Crystal record: La3Zn2Sn2 (Immm)

The starting structure is a calculated one from the Alexandria database (agm005555151).

Our DFT code relaxed the cell in r2SCAN, with our DFT code's soft PAW datasets, plane waves to 500 eV, Gaussian smearing of 0.1 eV. That geometry also served for the hybrid HSE06 (our DFT code). A copy was also relaxed with PBEsol (our DFT code) and the machine-learned potential MACE-MPA-0.

Computing times, on virtual CPUs of a shared AMD EPYC server
Method | k-points | One run
r2SCAN (our DFT code) | 8×8×8 | 1.8 min on 1 CPU
r2SCAN (VASP) | 8×8×8 | not given
PBEsol (our DFT code) | 8×8×8 | 81 s on 1 CPU
r2SCAN+SOC (our DFT code) | 8×8×8 | 2.2 min on 2 CPUs
HSE06 (our DFT code) | 8×8×8 | 47 s on 12 CPUs
MACE-MPA-0 | n/a | under 1 s on 1 CPU
One run is the wall time to compute the 7-atom cell from scratch, at fixed geometry with those k-points, plus any analysis of its bands, orbitals and charges, which differs between methods.

HSE06 tends to make a metal's bands too wide and its moments too large, so a GGA is often nearer to measurement. The density of states is a broadened average over interpolated bands, and can be 20% or more from the value at the Fermi level itself.

Property | r2SCAN | HSE06 | PBEsol | MACE-MPA-0
Formation energy (eV/atom) | −0.726 | n/a | −0.630 | −0.638
Volume per atom (Å³) | 28.69 | n/a | 27.41 | 28.84
Bulk modulus (GPa) | n/a | n/a | 59 | 51
Density of states at E_F (states/eV per atom) | 0.72 | 0.59 | 0.90 | n/a
Shear modulus (GPa) | n/a | n/a | 28 | 24
Debye temperature from elasticity (K) | n/a | n/a | 222 | 210
Highest phonon at Γ (cm⁻¹) | n/a | n/a | 236 | 206

It has no band gap in r2SCAN, and the states at the Fermi level are mainly La d. It has none in HSE06 either.

At 0 K, PBEsol finds no imaginary vibration at the zone centre.

The crystal is orthorhombic, Immm (No. 71), with a = 4.474 Å, b = 4.632 Å, c = 19.380 Å. Its sites are Zn 4i (0, 0, 0.4385); Sn 4j (0, 1/2, 0.1412); La 2a (0, 0, 0), 4j (1/2, 0, 0.1821).